Relaxed structures: Sr2HfSnO6

In Sr2HfSnO6, one Hf atom in 4 was replaced by Sc, Zr or Nb. All runs used one cell of 40 atoms, in which the atoms and the lattice relaxed.

Sr2HfSnO6 (P21/c), relaxed in r2SCAN:
{"group": "P2_1/c", "cell": {"a": 5.746, "b": 5.762, "c": 9.949, "beta": 125.24}, "sites": [["Hf", "2a", 0, 0, 0], ["O", "4e", 0.1854, 0.5127, 0.7508], ["O", "4e", 0.2551, 0.2191, 0.5345], ["O", "4e", 0.3154, 0.7204, 0.5341], ["Sn", "2d", 0.5, 0, 0.5], ["Sr", "4e", 0.2556, 0.5242, 0.2504]]}

Sr2HfSnO6 (P21/c), relaxed in PBEsol:
{"group": "P2_1/c", "cell": {"a": 5.722, "b": 5.754, "c": 9.916, "beta": 125.21}, "sites": [["Hf", "2a", 0, 0, 0], ["O", "4e", 0.1796, 0.5159, 0.7502], ["O", "4e", 0.2546, 0.2169, 0.5376], ["O", "4e", 0.3206, 0.7169, 0.5368], ["Sn", "2d", 0.5, 0, 0.5], ["Sr", "4e", 0.2569, 0.529, 0.2504]]}

Sr2HfSnO6 (P21/c), relaxed in r2SCAN+rVV10:
{"group": "P2_1/c", "cell": {"a": 5.731, "b": 5.744, "c": 9.922, "beta": 125.25}, "sites": [["Hf", "2a", 0, 0, 0], ["O", "4e", 0.1848, 0.5126, 0.7508], ["O", "4e", 0.255, 0.2186, 0.5349], ["O", "4e", 0.3162, 0.7199, 0.5344], ["Sn", "2d", 0.5, 0, 0.5], ["Sr", "4e", 0.2555, 0.5244, 0.2504]]}

Sc substituting for Hf in Sr2HfSnO6 (P21/c), 1 in 4, spin-polarized, relaxed in r2SCAN:
{"group": "P-1", "cell": {"a": 8.139, "b": 8.14, "c": 9.955, "alpha": 114.04, "beta": 114.03, "gamma": 90.14}, "sites": [["Hf", "1e", 0.5, 0.5, 0], ["Hf", "2i", 0.2499, 0.7504, 0.4998], ["O", "2i", 0.0126, 0.7321, 0.9701], ["O", "2i", 0.0179, 0.2347, 0.535], ["O", "2i", 0.103, 0.094, 0.254], ["O", "2i", 0.1635, 0.6498, 0.2495], ["O", "2i", 0.2008, 0.4839, 0.4678], ["O", "2i", 0.2322, 0.4536, 0.9653], ["O", "2i", 0.2688, 0.0444, 0.0308], ["O", "2i", 0.2995, 0.0181, 0.5338], ["O", "2i", 0.3376, 0.8491, 0.7502], ["O", "2i", 0.4016, 0.4172, 0.75], ["O", "2i", 0.4835, 0.2662, 0.4675], ["O", "2i", 0.4884, 0.768, 0.0356], ["Sc", "1a", 0, 0, 0], ["Sn", "1c", 0, 0.5, 0], ["Sn", "1d", 0.5, 0, 0], ["Sn", "2i", 0.2514, 0.2522, 0.5028], ["Sr", "2i", 0.1329, 0.6151, 0.7522], ["Sr", "2i", 0.1365, 0.1137, 0.7531], ["Sr", "2i", 0.3557, 0.3796, 0.2473], ["Sr", "2i", 0.361, 0.8931, 0.2478]]}

Sc substituting for Hf in Sr2HfSnO6 (P21/c), 1 in 4, spin-polarized, relaxed in PBEsol:
{"group": "P-1", "cell": {"a": 8.116, "b": 8.12, "c": 9.914, "alpha": 114.02, "beta": 113.97, "gamma": 90.27}, "sites": [["Hf", "1e", 0.5, 0.5, 0], ["Hf", "2i", 0.2499, 0.7505, 0.4998], ["O", "2i", 0.0112, 0.7314, 0.9669], ["O", "2i", 0.0194, 0.2359, 0.5393], ["O", "2i", 0.101, 0.0897, 0.2533], ["O", "2i", 0.1687, 0.6518, 0.25], ["O", "2i", 0.1976, 0.4827, 0.4644], ["O", "2i", 0.2306, 0.4512, 0.9611], ["O", "2i", 0.2698, 0.0464, 0.0345], ["O", "2i", 0.3026, 0.0193, 0.5372], ["O", "2i", 0.3324, 0.8472, 0.7496], ["O", "2i", 0.4039, 0.4226, 0.7507], ["O", "2i", 0.4822, 0.2657, 0.4637], ["O", "2i", 0.4903, 0.7694, 0.0397], ["Sc", "1a", 0, 0, 0], ["Sn", "1c", 0, 0.5, 0], ["Sn", "1d", 0.5, 0, 0], ["Sn", "2i", 0.2515, 0.2523, 0.5029], ["Sr", "2i", 0.1337, 0.6123, 0.7519], ["Sr", "2i", 0.139, 0.1126, 0.7534], ["Sr", "2i", 0.3526, 0.3802, 0.247], ["Sr", "2i", 0.3597, 0.8961, 0.2478]]}

Sc substituting for Hf in Sr2HfSnO6 (P21/c), 1 in 4, spin-polarized, relaxed in r2SCAN+rVV10:
{"group": "P-1", "cell": {"a": 8.115, "b": 8.117, "c": 9.926, "alpha": 114.07, "beta": 114.04, "gamma": 90.1}, "sites": [["Hf", "1e", 0.5, 0.5, 0], ["Hf", "2i", 0.2499, 0.7504, 0.4997], ["O", "2i", 0.012, 0.7321, 0.9697], ["O", "2i", 0.0184, 0.2351, 0.5359], ["O", "2i", 0.1023, 0.0937, 0.254], ["O", "2i", 0.1642, 0.6503, 0.2494], ["O", "2i", 0.2003, 0.4836, 0.4673], ["O", "2i", 0.2317, 0.4535, 0.9644], ["O", "2i", 0.269, 0.0443, 0.0314], ["O", "2i", 0.2999, 0.0184, 0.5344], ["O", "2i", 0.3371, 0.8485, 0.7502], ["O", "2i", 0.4024, 0.4179, 0.7501], ["O", "2i", 0.4832, 0.2661, 0.467], ["O", "2i", 0.4891, 0.7684, 0.0364], ["Sc", "1a", 0, 0, 0], ["Sn", "1c", 0, 0.5, 0], ["Sn", "1d", 0.5, 0, 0], ["Sn", "2i", 0.2514, 0.2522, 0.5028], ["Sr", "2i", 0.1329, 0.6151, 0.7522], ["Sr", "2i", 0.1366, 0.1137, 0.7532], ["Sr", "2i", 0.3557, 0.3795, 0.2473], ["Sr", "2i", 0.361, 0.8933, 0.2478]]}

Zr substituting for Hf in Sr2HfSnO6 (P21/c), 1 in 4, relaxed in r2SCAN:
{"group": "P-1", "cell": {"a": 8.143, "b": 8.143, "c": 9.957, "alpha": 114.04, "beta": 114.04, "gamma": 90.17}, "sites": [["Hf", "1e", 0.5, 0.5, 0], ["Hf", "2i", 0.2499, 0.7501, 0.4999], ["O", "2i", 0.0181, 0.2978, 0.5347], ["O", "2i", 0.049, 0.2693, 0.0347], ["O", "2i", 0.0863, 0.0995, 0.2521], ["O", "2i", 0.1508, 0.6644, 0.2493], ["O", "2i", 0.2322, 0.514, 0.9656], ["O", "2i", 0.2376, 0.0182, 0.5352], ["O", "2i", 0.263, 0.4822, 0.4658], ["O", "2i", 0.2693, 0.9864, 0.0351], ["O", "2i", 0.3488, 0.8363, 0.7506], ["O", "2i", 0.4136, 0.4008, 0.7493], ["O", "2i", 0.4516, 0.2324, 0.9663], ["O", "2i", 0.4822, 0.2028, 0.4662], ["Sn", "1c", 0, 0.5, 0], ["Sn", "1d", 0.5, 0, 0], ["Sn", "2i", 0.2501, 0.2502, 0.5005], ["Sr", "2i", 0.1101, 0.6341, 0.7494], ["Sr", "2i", 0.1158, 0.1405, 0.7502], ["Sr", "2i", 0.3852, 0.3604, 0.2502], ["Sr", "2i", 0.3907, 0.8655, 0.2508], ["Zr", "1a", 0, 0, 0]]}

Zr substituting for Hf in Sr2HfSnO6 (P21/c), 1 in 4, relaxed in PBEsol:
{"group": "P-1", "cell": {"a": 8.121, "b": 8.121, "c": 9.921, "alpha": 113.98, "beta": 113.99, "gamma": 90.33}, "sites": [["Hf", "1e", 0.5, 0.5, 0], ["Hf", "2i", 0.2499, 0.75, 0.5001], ["O", "2i", 0.0145, 0.7301, 0.962], ["O", "2i", 0.0191, 0.2367, 0.5383], ["O", "2i", 0.0981, 0.0819, 0.2513], ["O", "2i", 0.1683, 0.6526, 0.2499], ["O", "2i", 0.1987, 0.4812, 0.4632], ["O", "2i", 0.2314, 0.4476, 0.9633], ["O", "2i", 0.27, 0.0527, 0.0374], ["O", "2i", 0.3017, 0.019, 0.5376], ["O", "2i", 0.3312, 0.8478, 0.7502], ["O", "2i", 0.4023, 0.4183, 0.7499], ["O", "2i", 0.4812, 0.2639, 0.4625], ["O", "2i", 0.4852, 0.7687, 0.0376], ["Sn", "1c", 0, 0.5, 0], ["Sn", "1d", 0.5, 0, 0], ["Sn", "2i", 0.2502, 0.2501, 0.5004], ["Sr", "2i", 0.136, 0.6065, 0.7492], ["Sr", "2i", 0.1433, 0.1141, 0.7503], ["Sr", "2i", 0.3572, 0.3866, 0.25], ["Sr", "2i", 0.3642, 0.893, 0.2507], ["Zr", "1a", 0, 0, 0]]}

Zr substituting for Hf in Sr2HfSnO6 (P21/c), 1 in 4, relaxed in r2SCAN+rVV10:
{"group": "P-1", "cell": {"a": 8.12, "b": 8.12, "c": 9.929, "alpha": 114.05, "beta": 114.05, "gamma": 90.14}, "sites": [["Hf", "1e", 0.5, 0.5, 0], ["Hf", "2i", 0.2499, 0.7501, 0.5001], ["O", "2i", 0.0139, 0.7304, 0.9645], ["O", "2i", 0.0185, 0.2375, 0.5356], ["O", "2i", 0.0991, 0.0859, 0.2521], ["O", "2i", 0.164, 0.6517, 0.2493], ["O", "2i", 0.2022, 0.482, 0.4658], ["O", "2i", 0.2322, 0.4509, 0.9659], ["O", "2i", 0.2696, 0.0498, 0.0352], ["O", "2i", 0.2983, 0.0183, 0.5351], ["O", "2i", 0.3353, 0.8488, 0.7507], ["O", "2i", 0.4013, 0.4139, 0.7493], ["O", "2i", 0.482, 0.2631, 0.4653], ["O", "2i", 0.4857, 0.768, 0.0347], ["Sn", "1c", 0, 0.5, 0], ["Sn", "1d", 0.5, 0, 0], ["Sn", "2i", 0.2502, 0.2501, 0.5005], ["Sr", "2i", 0.1346, 0.6092, 0.7492], ["Sr", "2i", 0.1406, 0.1157, 0.7502], ["Sr", "2i", 0.3603, 0.3853, 0.2502], ["Sr", "2i", 0.3658, 0.89, 0.2506], ["Zr", "1a", 0, 0, 0]]}

Nb substituting for Hf in Sr2HfSnO6 (P21/c), 1 in 4, spin-polarized, relaxed in r2SCAN:
{"group": "P-1", "cell": {"a": 8.11, "b": 8.14, "c": 9.941, "alpha": 114.06, "beta": 113.9, "gamma": 90.18}, "sites": [["Hf", "1e", 0.5, 0.5, 0], ["Hf", "2i", 0.2497, 0.7497, 0.5007], ["Nb", "1a", 0, 0, 0], ["O", "2i", 0.0167, 0.7997, 0.535], ["O", "2i", 0.0485, 0.7683, 0.0405], ["O", "2i", 0.0868, 0.5977, 0.2505], ["O", "2i", 0.1505, 0.1703, 0.2519], ["O", "2i", 0.2291, 0.0119, 0.9702], ["O", "2i", 0.2362, 0.5173, 0.5362], ["O", "2i", 0.2652, 0.9838, 0.467], ["O", "2i", 0.2664, 0.4876, 0.0343], ["O", "2i", 0.3482, 0.3354, 0.7497], ["O", "2i", 0.413, 0.9029, 0.7528], ["O", "2i", 0.4544, 0.7349, 0.9658], ["O", "2i", 0.4842, 0.7022, 0.4674], ["Sn", "1c", 0, 0.5, 0], ["Sn", "1d", 0.5, 0, 0], ["Sn", "2i", 0.25, 0.2501, 0.5004], ["Sr", "2i", 0.1074, 0.1349, 0.7508], ["Sr", "2i", 0.1131, 0.6408, 0.751], ["Sr", "2i", 0.384, 0.8618, 0.2506], ["Sr", "2i", 0.3878, 0.3668, 0.2506]]}

Nb substituting for Hf in Sr2HfSnO6 (P21/c), 1 in 4, spin-polarized, relaxed in PBEsol:
{"group": "P-1", "cell": {"a": 8.099, "b": 8.115, "c": 9.902, "alpha": 113.96, "beta": 113.88, "gamma": 90.4}, "sites": [["Hf", "1e", 0.5, 0.5, 0], ["Hf", "2i", 0.2497, 0.7497, 0.5007], ["Nb", "1a", 0, 0, 0], ["O", "2i", 0.0198, 0.8044, 0.5393], ["O", "2i", 0.0537, 0.7735, 0.0457], ["O", "2i", 0.0824, 0.5973, 0.2512], ["O", "2i", 0.149, 0.176, 0.2491], ["O", "2i", 0.2267, 0.0116, 0.9667], ["O", "2i", 0.2344, 0.5188, 0.5385], ["O", "2i", 0.2663, 0.9815, 0.4635], ["O", "2i", 0.2689, 0.487, 0.0379], ["O", "2i", 0.3464, 0.332, 0.7499], ["O", "2i", 0.4177, 0.9034, 0.7522], ["O", "2i", 0.4509, 0.7328, 0.9633], ["O", "2i", 0.4823, 0.6981, 0.4649], ["Sn", "1c", 0, 0.5, 0], ["Sn", "1d", 0.5, 0, 0], ["Sn", "2i", 0.2492, 0.2496, 0.4994], ["Sr", "2i", 0.1043, 0.1366, 0.7511], ["Sr", "2i", 0.1126, 0.6427, 0.7508], ["Sr", "2i", 0.3869, 0.8579, 0.2511], ["Sr", "2i", 0.3912, 0.3652, 0.2508]]}

Nb substituting for Hf in Sr2HfSnO6 (P21/c), 1 in 4, spin-polarized, relaxed in r2SCAN+rVV10:
{"group": "P-1", "cell": {"a": 8.087, "b": 8.117, "c": 9.913, "alpha": 114.07, "beta": 113.91, "gamma": 90.14}, "sites": [["Hf", "1e", 0.5, 0.5, 0], ["Hf", "2i", 0.2496, 0.7497, 0.5006], ["Nb", "1a", 0, 0, 0], ["O", "2i", 0.0168, 0.8001, 0.5355], ["O", "2i", 0.0492, 0.7684, 0.0407], ["O", "2i", 0.0864, 0.5974, 0.2503], ["O", "2i", 0.1509, 0.1703, 0.2519], ["O", "2i", 0.2293, 0.0124, 0.9699], ["O", "2i", 0.236, 0.5173, 0.5365], ["O", "2i", 0.2653, 0.9836, 0.4667], ["O", "2i", 0.2665, 0.4871, 0.0346], ["O", "2i", 0.3477, 0.3351, 0.7496], ["O", "2i", 0.4132, 0.9032, 0.7527], ["O", "2i", 0.4537, 0.7347, 0.9655], ["O", "2i", 0.484, 0.7016, 0.467], ["Sn", "1c", 0, 0.5, 0], ["Sn", "1d", 0.5, 0, 0], ["Sn", "2i", 0.25, 0.2501, 0.5004], ["Sr", "2i", 0.1074, 0.1349, 0.7509], ["Sr", "2i", 0.1132, 0.6408, 0.751], ["Sr", "2i", 0.3842, 0.8617, 0.2507], ["Sr", "2i", 0.3881, 0.3666, 0.2507]]}
